Relaxed structures: Cd4Zn2Se5Te

In Cd4Zn2Se5Te at 0.5 GPa, every Zn atom was replaced by Mg or Pb. Each began in the structure of Cd4Zn2Se5Te, and the atoms and the lattice relaxed at 0.5 GPa within its symmetry.

Cd4Zn2Se5Te (P3m1), at 0.5 GPa, relaxed in r2SCAN+rVV10 (our DFT code):
{"group": "P3m1", "cell": {"a": 4.222, "c": 21.062}, "sites": [["Cd", "1b", "1/3", "2/3", 0.0034], ["Cd", "1b", "1/3", "2/3", 0.3434], ["Cd", "1c", "2/3", "1/3", 0.1733], ["Cd", "1c", "2/3", "1/3", 0.8343], ["Se", "1b", "1/3", "2/3", 0.1279], ["Se", "1b", "1/3", "2/3", 0.4685], ["Se", "1c", "2/3", "1/3", 0.2978], ["Se", "1c", "2/3", "1/3", 0.6178], ["Se", "1c", "2/3", "1/3", 0.9581], ["Te", "1b", "1/3", "2/3", 0.775], ["Zn", "1b", "1/3", "2/3", 0.6505], ["Zn", "1c", "2/3", "1/3", 0.5016]]}

Cd4Zn2Se5Te (P3m1), at 0.5 GPa, relaxed in HSE06 (our DFT code):
{"group": "P3m1", "cell": {"a": 4.264, "c": 21.144}, "sites": [["Cd", "1b", "1/3", "2/3", 0.0031], ["Cd", "1b", "1/3", "2/3", 0.3423], ["Cd", "1c", "2/3", "1/3", 0.1726], ["Cd", "1c", "2/3", "1/3", 0.8344], ["Se", "1b", "1/3", "2/3", 0.1282], ["Se", "1b", "1/3", "2/3", 0.4677], ["Se", "1c", "2/3", "1/3", 0.2977], ["Se", "1c", "2/3", "1/3", 0.6182], ["Se", "1c", "2/3", "1/3", 0.9587], ["Te", "1b", "1/3", "2/3", 0.7764], ["Zn", "1b", "1/3", "2/3", 0.6511], ["Zn", "1c", "2/3", "1/3", 0.5013]]}

Cd4Zn2Se5Te (P3m1), at 0.5 GPa, relaxed in r2SCAN0 (our DFT code):
{"group": "P3m1", "cell": {"a": 4.237, "c": 21.05}, "sites": [["Cd", "1b", "1/3", "2/3", 0.0032], ["Cd", "1b", "1/3", "2/3", 0.3426], ["Cd", "1c", "2/3", "1/3", 0.1728], ["Cd", "1c", "2/3", "1/3", 0.8344], ["Se", "1b", "1/3", "2/3", 0.1281], ["Se", "1b", "1/3", "2/3", 0.4679], ["Se", "1c", "2/3", "1/3", 0.2977], ["Se", "1c", "2/3", "1/3", 0.618], ["Se", "1c", "2/3", "1/3", 0.9586], ["Te", "1b", "1/3", "2/3", 0.776], ["Zn", "1b", "1/3", "2/3", 0.6508], ["Zn", "1c", "2/3", "1/3", 0.5015]]}

Cd4Zn2Se5Te (P3m1), at 0.5 GPa, relaxed in AM05 (SIESTA):
{"group": "P3m1", "cell": {"a": 4.261, "c": 21.047}, "sites": [["Cd", "1b", "1/3", "2/3", 0.0031], ["Cd", "1b", "1/3", "2/3", 0.3422], ["Cd", "1c", "2/3", "1/3", 0.1726], ["Cd", "1c", "2/3", "1/3", 0.8345], ["Se", "1b", "1/3", "2/3", 0.1285], ["Se", "1b", "1/3", "2/3", 0.468], ["Se", "1c", "2/3", "1/3", 0.298], ["Se", "1c", "2/3", "1/3", 0.6181], ["Se", "1c", "2/3", "1/3", 0.9592], ["Te", "1b", "1/3", "2/3", 0.7766], ["Zn", "1b", "1/3", "2/3", 0.6504], ["Zn", "1c", "2/3", "1/3", 0.5004]]}

Cd4Mg2Se5Te (P3m1), at 0.5 GPa, relaxed in r2SCAN (our DFT code):
{"group": "P3m1", "cell": {"a": 4.339, "c": 21.181}, "sites": [["Cd", "1b", "1/3", "2/3", 0.0042], ["Cd", "1b", "1/3", "2/3", 0.3367], ["Cd", "1c", "2/3", "1/3", 0.1703], ["Cd", "1c", "2/3", "1/3", 0.8389], ["Mg", "1b", "1/3", "2/3", 0.6519], ["Mg", "1c", "2/3", "1/3", 0.4964], ["Se", "1b", "1/3", "2/3", 0.1298], ["Se", "1b", "1/3", "2/3", 0.4622], ["Se", "1c", "2/3", "1/3", 0.2958], ["Se", "1c", "2/3", "1/3", 0.6178], ["Se", "1c", "2/3", "1/3", 0.9637], ["Te", "1b", "1/3", "2/3", 0.7839]]}

Cd4Mg2Se5Te (P3m1), at 0.5 GPa, relaxed in PBEsol (our DFT code):
{"group": "P3m1", "cell": {"a": 4.313, "c": 20.998}, "sites": [["Cd", "1b", "1/3", "2/3", 0.0042], ["Cd", "1b", "1/3", "2/3", 0.3361], ["Cd", "1c", "2/3", "1/3", 0.17], ["Cd", "1c", "2/3", "1/3", 0.8394], ["Mg", "1b", "1/3", "2/3", 0.6522], ["Mg", "1c", "2/3", "1/3", 0.4958], ["Se", "1b", "1/3", "2/3", 0.1299], ["Se", "1b", "1/3", "2/3", 0.4616], ["Se", "1c", "2/3", "1/3", 0.2956], ["Se", "1c", "2/3", "1/3", 0.618], ["Se", "1c", "2/3", "1/3", 0.9642], ["Te", "1b", "1/3", "2/3", 0.7849]]}

Cd4Mg2Se5Te (P3m1), at 0.5 GPa, relaxed in r2SCAN+rVV10 (our DFT code):
{"group": "P3m1", "cell": {"a": 4.318, "c": 21.089}, "sites": [["Cd", "1b", "1/3", "2/3", 0.0043], ["Cd", "1b", "1/3", "2/3", 0.3366], ["Cd", "1c", "2/3", "1/3", 0.1702], ["Cd", "1c", "2/3", "1/3", 0.8393], ["Mg", "1b", "1/3", "2/3", 0.6519], ["Mg", "1c", "2/3", "1/3", 0.4962], ["Se", "1b", "1/3", "2/3", 0.1298], ["Se", "1b", "1/3", "2/3", 0.4621], ["Se", "1c", "2/3", "1/3", 0.2956], ["Se", "1c", "2/3", "1/3", 0.6178], ["Se", "1c", "2/3", "1/3", 0.9639], ["Te", "1b", "1/3", "2/3", 0.7839]]}

Cd4Mg2Se5Te (P3m1), at 0.5 GPa, relaxed in mBEEF (VASP):
{"group": "P3m1", "cell": {"a": 4.345, "c": 21.262}, "sites": [["Cd", "1b", "1/3", "2/3", 0.0033], ["Cd", "1b", "1/3", "2/3", 0.3381], ["Cd", "1c", "2/3", "1/3", 0.1705], ["Cd", "1c", "2/3", "1/3", 0.837], ["Mg", "1b", "1/3", "2/3", 0.6521], ["Mg", "1c", "2/3", "1/3", 0.4977], ["Se", "1b", "1/3", "2/3", 0.1291], ["Se", "1b", "1/3", "2/3", 0.4638], ["Se", "1c", "2/3", "1/3", 0.2964], ["Se", "1c", "2/3", "1/3", 0.6183], ["Se", "1c", "2/3", "1/3", 0.9621], ["Te", "1b", "1/3", "2/3", 0.7834]]}

Cd4Mg2Se5Te (P3m1), at 0.5 GPa, relaxed in HSE06 (our DFT code):
{"group": "P3m1", "cell": {"a": 4.346, "c": 21.186}, "sites": [["Cd", "1b", "1/3", "2/3", 0.004], ["Cd", "1b", "1/3", "2/3", 0.3369], ["Cd", "1c", "2/3", "1/3", 0.1703], ["Cd", "1c", "2/3", "1/3", 0.8385], ["Mg", "1b", "1/3", "2/3", 0.6519], ["Mg", "1c", "2/3", "1/3", 0.4966], ["Se", "1b", "1/3", "2/3", 0.1297], ["Se", "1b", "1/3", "2/3", 0.4625], ["Se", "1c", "2/3", "1/3", 0.296], ["Se", "1c", "2/3", "1/3", 0.618], ["Se", "1c", "2/3", "1/3", 0.9635], ["Te", "1b", "1/3", "2/3", 0.7839]]}

Cd4Mg2Se5Te (P3m1), at 0.5 GPa, relaxed in r2SCAN0 (our DFT code):
{"group": "P3m1", "cell": {"a": 4.324, "c": 21.095}, "sites": [["Cd", "1b", "1/3", "2/3", 0.0042], ["Cd", "1b", "1/3", "2/3", 0.3365], ["Cd", "1c", "2/3", "1/3", 0.1702], ["Cd", "1c", "2/3", "1/3", 0.839], ["Mg", "1b", "1/3", "2/3", 0.652], ["Mg", "1c", "2/3", "1/3", 0.4964], ["Se", "1b", "1/3", "2/3", 0.1298], ["Se", "1b", "1/3", "2/3", 0.462], ["Se", "1c", "2/3", "1/3", 0.2958], ["Se", "1c", "2/3", "1/3", 0.6179], ["Se", "1c", "2/3", "1/3", 0.9638], ["Te", "1b", "1/3", "2/3", 0.7841]]}

Cd4Pb2Se5Te (P3m1), at 0.5 GPa, relaxed in r2SCAN (our DFT code):
{"group": "P3m1", "cell": {"a": 4.418, "c": 23.212}, "sites": [["Cd", "1b", "1/3", "2/3", 0.0128], ["Cd", "1b", "1/3", "2/3", 0.3094], ["Cd", "1c", "2/3", "1/3", 0.1613], ["Cd", "1c", "2/3", "1/3", 0.8651], ["Pb", "1b", "1/3", "2/3", 0.6754], ["Pb", "1c", "2/3", "1/3", 0.4835], ["Se", "1b", "1/3", "2/3", 0.1286], ["Se", "1b", "1/3", "2/3", 0.4254], ["Se", "1c", "2/3", "1/3", 0.2771], ["Se", "1c", "2/3", "1/3", 0.6155], ["Se", "1c", "2/3", "1/3", 0.9802], ["Te", "1b", "1/3", "2/3", 0.8173]]}

Cd4Pb2Se5Te (P3m1), at 0.5 GPa, relaxed in PBEsol (our DFT code):
{"group": "P3m1", "cell": {"a": 4.377, "c": 22.98}, "sites": [["Cd", "1b", "1/3", "2/3", 0.0126], ["Cd", "1b", "1/3", "2/3", 0.3102], ["Cd", "1c", "2/3", "1/3", 0.1615], ["Cd", "1c", "2/3", "1/3", 0.8646], ["Pb", "1b", "1/3", "2/3", 0.6757], ["Pb", "1c", "2/3", "1/3", 0.4845], ["Se", "1b", "1/3", "2/3", 0.1283], ["Se", "1b", "1/3", "2/3", 0.4261], ["Se", "1c", "2/3", "1/3", 0.2772], ["Se", "1c", "2/3", "1/3", 0.6152], ["Se", "1c", "2/3", "1/3", 0.9795], ["Te", "1b", "1/3", "2/3", 0.8164]]}

Cd4Pb2Se5Te (P3m1), at 0.5 GPa, relaxed in r2SCAN+rVV10 (our DFT code):
{"group": "P3m1", "cell": {"a": 4.386, "c": 23.138}, "sites": [["Cd", "1b", "1/3", "2/3", 0.013], ["Cd", "1b", "1/3", "2/3", 0.3095], ["Cd", "1c", "2/3", "1/3", 0.1613], ["Cd", "1c", "2/3", "1/3", 0.8655], ["Pb", "1b", "1/3", "2/3", 0.6759], ["Pb", "1c", "2/3", "1/3", 0.4839], ["Se", "1b", "1/3", "2/3", 0.1284], ["Se", "1b", "1/3", "2/3", 0.4251], ["Se", "1c", "2/3", "1/3", 0.2768], ["Se", "1c", "2/3", "1/3", 0.6152], ["Se", "1c", "2/3", "1/3", 0.9802], ["Te", "1b", "1/3", "2/3", 0.817]]}

Cd4Pb2Se5Te (P3m1), at 0.5 GPa, relaxed in mBEEF (VASP):
{"group": "P3m1", "cell": {"a": 4.447, "c": 23.174}, "sites": [["Cd", "1b", "1/3", "2/3", 0.0116], ["Cd", "1b", "1/3", "2/3", 0.3111], ["Cd", "1c", "2/3", "1/3", 0.1615], ["Cd", "1c", "2/3", "1/3", 0.8624], ["Pb", "1b", "1/3", "2/3", 0.6748], ["Pb", "1c", "2/3", "1/3", 0.4846], ["Se", "1b", "1/3", "2/3", 0.1283], ["Se", "1b", "1/3", "2/3", 0.4281], ["Se", "1c", "2/3", "1/3", 0.2783], ["Se", "1c", "2/3", "1/3", 0.6163], ["Se", "1c", "2/3", "1/3", 0.9785], ["Te", "1b", "1/3", "2/3", 0.8162]]}

Cd4Pb2Se5Te (P3m1), at 0.5 GPa, relaxed in HSE06 (our DFT code):
{"group": "P3m1", "cell": {"a": 4.43, "c": 23.203}, "sites": [["Cd", "1b", "1/3", "2/3", 0.0125], ["Cd", "1b", "1/3", "2/3", 0.3098], ["Cd", "1c", "2/3", "1/3", 0.1613], ["Cd", "1c", "2/3", "1/3", 0.8645], ["Pb", "1b", "1/3", "2/3", 0.675], ["Pb", "1c", "2/3", "1/3", 0.4834], ["Se", "1b", "1/3", "2/3", 0.1286], ["Se", "1b", "1/3", "2/3", 0.4262], ["Se", "1c", "2/3", "1/3", 0.2775], ["Se", "1c", "2/3", "1/3", 0.6158], ["Se", "1c", "2/3", "1/3", 0.9799], ["Te", "1b", "1/3", "2/3", 0.8172]]}

Cd4Pb2Se5Te (P3m1), at 0.5 GPa, relaxed in r2SCAN0 (our DFT code):
{"group": "P3m1", "cell": {"a": 4.4, "c": 23.168}, "sites": [["Cd", "1b", "1/3", "2/3", 0.0129], ["Cd", "1b", "1/3", "2/3", 0.3088], ["Cd", "1c", "2/3", "1/3", 0.1611], ["Cd", "1c", "2/3", "1/3", 0.8656], ["Pb", "1b", "1/3", "2/3", 0.6755], ["Pb", "1c", "2/3", "1/3", 0.4828], ["Se", "1b", "1/3", "2/3", 0.1287], ["Se", "1b", "1/3", "2/3", 0.425], ["Se", "1c", "2/3", "1/3", 0.2769], ["Se", "1c", "2/3", "1/3", 0.6157], ["Se", "1c", "2/3", "1/3", 0.9807], ["Te", "1b", "1/3", "2/3", 0.8181]]}

Cd4Pb2Se5Te (P3m1), at 0.5 GPa, relaxed in AM05 (SIESTA):
{"group": "P3m1", "cell": {"a": 4.423, "c": 23.114}, "sites": [["Cd", "1b", "1/3", "2/3", 0.0124], ["Cd", "1b", "1/3", "2/3", 0.3093], ["Cd", "1c", "2/3", "1/3", 0.1609], ["Cd", "1c", "2/3", "1/3", 0.865], ["Pb", "1b", "1/3", "2/3", 0.6763], ["Pb", "1c", "2/3", "1/3", 0.4841], ["Se", "1b", "1/3", "2/3", 0.1283], ["Se", "1b", "1/3", "2/3", 0.4256], ["Se", "1c", "2/3", "1/3", 0.2767], ["Se", "1c", "2/3", "1/3", 0.6156], ["Se", "1c", "2/3", "1/3", 0.9801], ["Te", "1b", "1/3", "2/3", 0.8173]]}
